Fe2Co3Cu3 (P4mm)

The starting structure is that of Ni3Fe (Pm-3m), with Ni replaced by equal parts of Co and Cu in one ordered arrangement.

How was it computed?
The geometry is from PBE (VASP, 500 eV cutoff) under symmetry constraints. Single-point runs followed with r2SCAN (VASP). Values from the machine-learned potential SevenNet-0 follow a separate relaxation.

Computing times, on virtual CPUs of a shared server
Method | k-points | One run
PBE (VASP) | 10×10×5 | 3.2 min on 4 CPUs
r2SCAN (VASP) | 10×10×5 | 8.2 min on 12 CPUs
SevenNet-0 | n/a | under 1 s on 1 CPU
One run is the wall time to compute the 8-atom cell from scratch, at fixed geometry with those k-points, plus any analysis of its bands, orbitals and charges, which differs between methods.

The density of states is a broadened average over interpolated bands, and can be 20% or more from the value at the Fermi level itself. The spins were started parallel, and another order may lie lower.

Where are the atoms?
{"space_group": "P4mm (No. 99)", "abc_angstrom": [3.625, 3.625, 7.039], "angles": [90, 90, 90], "sites": [["Fe", "1a", 0, 0, 0.9796], ["Fe", "1a", 0, 0, 0.5143], ["Co", "1b", 0.5, 0.5, 0.5064], ["Co", "2c", 0, 0.5, 0.7499], ["Cu", "1b", 0.5, 0.5, 0.9985], ["Cu", "2c", 0, 0.5, 0.2507]]}

What is known of its stability?
At 0 K, SevenNet-0 finds no imaginary vibration in a supercell of 32 atoms. In PBE it is unstable against its elements.

What does the calculation predict?
Property | Method and value
Formation energy (eV/atom) | PBE gives 0.086, SevenNet-0 gives 0.105
Spin moment per atom (μB) | PBE gives 1.27, r2SCAN gives 1.40
Volume per atom (Å³) | PBE gives 11.56, SevenNet-0 gives 11.42
Bulk modulus (GPa) | SevenNet-0 gives 162
Density of states at E_F (states/eV per atom) | PBE gives 0.85, r2SCAN gives 0.64

It has no band gap in PBE, and the states at the Fermi level are mainly Co d and Fe d.